Relaxed structures: GeSe2

In GeSe2, one Ge atom in 10 was replaced by Cr, Cu or Nb. All runs used one cell of 30 atoms, in which the atoms and the lattice relaxed.

Cr substituting for Ge in GeSe2 (I-42d), 1 in 10, spin-polarized, relaxed in r2SCAN:
{"group": "I-4", "cell": {"a": 13.218, "c": 9.61}, "sites": [["Cr", "2a", 0, 0, 0], ["Ge", "2c", 0, 0.5, 0.25], ["Ge", "8g", 0.0998, 0.7, 0.4995], ["Ge", "8g", 0.1007, 0.2005, 0.75], ["Se", "8g", 0.0458, 0.3519, 0.3743], ["Se", "8g", 0.0477, 0.8451, 0.6256], ["Se", "8g", 0.0538, 0.8571, 0.1197], ["Se", "8g", 0.0542, 0.3479, 0.8756], ["Se", "8g", 0.2463, 0.752, 0.3765]]}

Cr substituting for Ge in GeSe2 (I-42d), 1 in 10, spin-polarized, relaxed in PBEsol:
{"group": "I-4", "cell": {"a": 12.736, "c": 9.747}, "sites": [["Cr", "2a", 0, 0, 0], ["Ge", "2c", 0, 0.5, 0.25], ["Ge", "8g", 0.0992, 0.7003, 0.4996], ["Ge", "8g", 0.1007, 0.2004, 0.7511], ["Se", "8g", 0.0474, 0.3515, 0.8761], ["Se", "8g", 0.0505, 0.8517, 0.1155], ["Se", "8g", 0.0513, 0.8519, 0.6269], ["Se", "8g", 0.0531, 0.3483, 0.3741], ["Se", "8g", 0.2473, 0.7514, 0.8762]]}

Cr substituting for Ge in GeSe2 (I-42d), 1 in 10, spin-polarized, relaxed in r2SCAN+rVV10:
{"group": "I-4", "cell": {"a": 12.819, "c": 9.739}, "sites": [["Cr", "2a", 0, 0, 0], ["Ge", "2c", 0, 0.5, 0.25], ["Ge", "8g", 0.0995, 0.7003, 0.4996], ["Ge", "8g", 0.1008, 0.2005, 0.7503], ["Se", "8g", 0.0498, 0.3506, 0.8753], ["Se", "8g", 0.0499, 0.85, 0.626], ["Se", "8g", 0.0507, 0.3495, 0.3742], ["Se", "8g", 0.0515, 0.8522, 0.1192], ["Se", "8g", 0.2491, 0.7504, 0.8765]]}

Cu substituting for Ge in GeSe2 (I-42d), 1 in 10, relaxed in r2SCAN:
{"group": "I-4", "cell": {"a": 13.285, "c": 9.356}, "sites": [["Cu", "2a", 0, 0, 0], ["Ge", "2c", 0, 0.5, 0.25], ["Ge", "8g", 0.0975, 0.7032, 0.5009], ["Ge", "8g", 0.1003, 0.1996, 0.7594], ["Se", "8g", 0.0462, 0.848, 0.6305], ["Se", "8g", 0.0467, 0.3502, 0.3721], ["Se", "8g", 0.0567, 0.3535, 0.8729], ["Se", "8g", 0.0629, 0.8506, 0.098], ["Se", "8g", 0.2436, 0.753, 0.3736]]}

Cu substituting for Ge in GeSe2 (I-42d), 1 in 10, relaxed in PBEsol (doubtful: it relaxed to a cell whose proportions differ from the given one's by over 8%):
{"group": "I-4", "cell": {"a": 12.525, "c": 9.742}, "sites": [["Cu", "2a", 0, 0, 0], ["Ge", "2c", 0, 0.5, 0.25], ["Ge", "8g", 0.0997, 0.7037, 0.5009], ["Ge", "8g", 0.1015, 0.2001, 0.7572], ["Se", "8g", 0.0473, 0.3588, 0.8732], ["Se", "8g", 0.0502, 0.8577, 0.6298], ["Se", "8g", 0.0541, 0.3434, 0.3701], ["Se", "8g", 0.058, 0.8418, 0.1033], ["Se", "8g", 0.2428, 0.7516, 0.8774]]}

Cu substituting for Ge in GeSe2 (I-42d), 1 in 10, relaxed in r2SCAN+rVV10:
{"group": "I-4", "cell": {"a": 12.776, "c": 9.599}, "sites": [["Cu", "2a", 0, 0, 0], ["Ge", "2c", 0, 0.5, 0.25], ["Ge", "8g", 0.099, 0.7036, 0.5011], ["Ge", "8g", 0.1008, 0.1992, 0.758], ["Se", "8g", 0.0493, 0.8539, 0.6306], ["Se", "8g", 0.0509, 0.3555, 0.8742], ["Se", "8g", 0.0509, 0.3462, 0.3712], ["Se", "8g", 0.0582, 0.8449, 0.1042], ["Se", "8g", 0.2486, 0.7493, 0.8757]]}

Nb substituting for Ge in GeSe2 (I-42d), 1 in 10, spin-polarized, relaxed in r2SCAN:
{"group": "I-4", "cell": {"a": 13.327, "c": 9.68}, "sites": [["Ge", "2c", 0, 0.5, 0.25], ["Ge", "8g", 0.1003, 0.6984, 0.5], ["Ge", "8g", 0.1042, 0.2051, 0.7435], ["Nb", "2a", 0, 0, 0], ["Se", "8g", 0.0439, 0.8419, 0.622], ["Se", "8g", 0.0439, 0.3537, 0.3753], ["Se", "8g", 0.0554, 0.8543, 0.1335], ["Se", "8g", 0.0554, 0.3485, 0.872], ["Se", "8g", 0.2485, 0.7496, 0.3837]]}

Nb substituting for Ge in GeSe2 (I-42d), 1 in 10, spin-polarized, relaxed in PBEsol:
{"group": "I-4", "cell": {"a": 12.887, "c": 9.779}, "sites": [["Ge", "2c", 0, 0.5, 0.25], ["Ge", "8g", 0.0994, 0.6985, 0.4999], ["Ge", "8g", 0.1045, 0.2059, 0.7447], ["Nb", "2a", 0, 0, 0], ["Se", "8g", 0.0463, 0.8482, 0.6226], ["Se", "8g", 0.0492, 0.353, 0.8719], ["Se", "8g", 0.0512, 0.3508, 0.3756], ["Se", "8g", 0.0532, 0.8481, 0.1287], ["Se", "8g", 0.2457, 0.7542, 0.8836]]}

Nb substituting for Ge in GeSe2 (I-42d), 1 in 10, spin-polarized, relaxed in r2SCAN+rVV10:
{"group": "I-4", "cell": {"a": 12.899, "c": 9.826}, "sites": [["Ge", "2c", 0, 0.5, 0.25], ["Ge", "8g", 0.0998, 0.6981, 0.4997], ["Ge", "8g", 0.1043, 0.2053, 0.7442], ["Nb", "2a", 0, 0, 0], ["Se", "8g", 0.0461, 0.8467, 0.6223], ["Se", "8g", 0.0497, 0.3517, 0.376], ["Se", "8g", 0.0503, 0.351, 0.8726], ["Se", "8g", 0.053, 0.8489, 0.1328], ["Se", "8g", 0.2466, 0.2469, 0.1173]]}
